Crystal record: Y3PtAu2In3 (P-62m)

The starting structure is a calculated one from the Open Quantum Materials Database.

Method
The geometry is from r2SCAN (our DFT code, 500 eV cutoff) under symmetry constraints. Single-point runs followed with the hybrid HSE06 (our DFT code). Values from PBEsol (our DFT code) and the machine-learned potential MACE-MPA-0 follow a separate relaxation.

Computing times, on virtual CPUs of a shared AMD EPYC server
Method | k-points | One run
r2SCAN (our DFT code) | 5×5×9 | 74 s on 1 CPU
r2SCAN (VASP) | 5×5×9 | not given
PBEsol (our DFT code) | 5×5×9 | 69 s on 1 CPU
r2SCAN+SOC (our DFT code) | 5×5×9 | 2.4 min on 2 CPUs
HSE06 (our DFT code) | 5×5×9 | 3.1 min on 8 CPUs
MACE-MPA-0 | n/a | under 1 s on 1 CPU
One run is the wall time to compute the 9-atom cell from scratch, at fixed geometry with those k-points, plus any analysis of its bands, orbitals and charges, which differs between methods.

HSE06 tends to make a metal's bands too wide and its moments too large, so a GGA is often nearer to measurement. The density of states is a broadened average over interpolated bands, and can be 20% or more from the value at the Fermi level itself.

Structure
The crystal is hexagonal (P-62m). Its primitive cell in POSCAR format:
Y3PtAu2In3
1.0
7.7329 0 0
-3.8665 6.6969 0
0 0 3.8901
Y In Pt Au
3 3 1 2
Direct
0 0.5989 0
0.5989 0 0
0.4011 0.4011 0
0 0.2568 0.5
0.2568 0 0.5
0.7432 0.7432 0.5
0 0 0
0.6667 0.3333 0.5
0.3333 0.6667 0.5

Properties
Property | r2SCAN | HSE06 | PBEsol | MACE-MPA-0
Formation energy (eV/atom) | −0.979 | n/a | −0.896 | −0.851
Volume per atom (Å³) | 22.38 | n/a | 21.78 | 23.08
Bulk modulus (GPa) | n/a | n/a | 100 | 91
Density of states at E_F (states/eV per atom) | 0.43 | 0.36 | 0.47 | n/a
Highest phonon at Γ (cm⁻¹) | n/a | n/a | 174 | 151

It has no band gap in r2SCAN. It has none in HSE06 either.

Stability
At 0 K, PBEsol finds no imaginary vibration at the zone centre.